Relaxed structures: Zr2FePd

Films of Zr2FePd with (110) faces were cut to different thicknesses. Each has the bulk's composition, and bare surfaces. The in-plane lattice was held at the bulk's, and all atoms relaxed.

Zr2FePd (P4/mmm), spin-polarized, relaxed in PBEsol (Quantum ESPRESSO):
{"group": "P4/mmm", "cell": {"a": 3.196, "c": 6.582}, "sites": [["Fe", "1c", 0.5, 0.5, 0], ["Pd", "1d", 0.5, 0.5, 0.5], ["Zr", "2g", 0, 0, 0.2326]]}

The (110) surface of Zr2FePd (P4/mmm), 4.5 Å film, spin-polarized, relaxed in r2SCAN (VASP):
8
Lattice="6.553 0 0 0 4.6312 0 0 0 15.2604" pbc="T T F"
Zr 1.539 2.316 6.445
Zr 5.014 2.316 6.445
Pd 3.276 0 6.697
Fe 0 0 6.792
Fe 0 2.316 8.468
Pd 3.276 2.316 8.564
Zr 1.539 0 8.816
Zr 5.014 0 8.816

The (110) surface of Zr2FePd (P4/mmm), 4.5 Å film, spin-polarized, relaxed in PBEsol (Quantum ESPRESSO):
8
Lattice="6.5828 0 0 0 4.5189 0 0 0 15.2604" pbc="T T F"
Zr 1.495 2.259 6.486
Zr 5.087 2.259 6.486
Pd 3.291 0 6.72
Fe 0 0 6.849
Fe 0 2.259 8.411
Pd 3.291 2.259 8.54
Zr 1.495 0 8.775
Zr 5.087 0 8.775

The (110) surface of Zr2FePd (P4/mmm), 6.8 Å film, spin-polarized, relaxed in r2SCAN (VASP):
12
Lattice="6.553 0 0 0 4.6312 0 0 0 17.5209" pbc="T T F"
Zr 1.516 2.316 6.428
Zr 5.037 2.316 6.428
Pd 3.276 0 6.601
Fe 0 0 6.692
Zr 1.565 0 8.76
Zr 4.988 0 8.76
Fe 0 2.316 8.76
Pd 3.276 2.316 8.76
Fe 0 0 10.828
Pd 3.276 0 10.92
Zr 1.516 2.316 11.093
Zr 5.037 2.316 11.093

The (110) surface of Zr2FePd (P4/mmm), 6.8 Å film, spin-polarized, relaxed in PBEsol (Quantum ESPRESSO):
12
Lattice="6.5828 0 0 0 4.5189 0 0 0 17.5209" pbc="T T F"
Zr 1.487 2.259 6.497
Zr 5.095 2.259 6.497
Pd 3.291 0 6.66
Fe 0 0 6.784
Zr 1.531 0 8.76
Zr 5.052 0 8.76
Fe 0 2.259 8.76
Pd 3.291 2.259 8.76
Fe 0 0 10.737
Pd 3.291 0 10.861
Zr 1.487 2.259 11.024
Zr 5.095 2.259 11.024

The (110) surface of Zr2FePd (P4/mmm), 9.0 Å film, spin-polarized, relaxed in r2SCAN (VASP):
16
Lattice="6.553 0 0 0 4.6312 0 0 0 19.7813" pbc="T T F"
Zr 1.511 2.316 6.398
Zr 5.042 2.316 6.398
Pd 3.276 0 6.596
Fe 0 0 6.7
Fe 0 2.316 8.619
Pd 3.276 2.316 8.647
Zr 1.551 0 8.734
Zr 5.002 0 8.734
Zr 1.551 2.316 11.047
Zr 5.002 2.316 11.047
Pd 3.276 0 11.134
Fe 0 0 11.163
Fe 0 2.316 13.081
Pd 3.276 2.316 13.185
Zr 1.511 0 13.384
Zr 5.042 0 13.384

The (110) surface of Zr2FePd (P4/mmm), 9.0 Å film, spin-polarized, relaxed in PBEsol (Quantum ESPRESSO):
16
Lattice="6.5828 0 0 0 4.5189 0 0 0 19.7813" pbc="T T F"
Zr 1.494 2.259 6.495
Zr 5.089 2.259 6.495
Pd 3.291 0 6.675
Fe 0 0 6.828
Fe 0 2.259 8.677
Pd 3.291 2.259 8.687
Zr 1.533 0 8.765
Zr 5.05 0 8.765
Zr 1.533 2.259 11.016
Zr 5.05 2.259 11.016
Fe 0 0 11.104
Pd 3.291 0 11.094
Fe 0 2.259 12.953
Pd 3.291 2.259 13.106
Zr 1.494 0 13.286
Zr 5.089 0 13.286
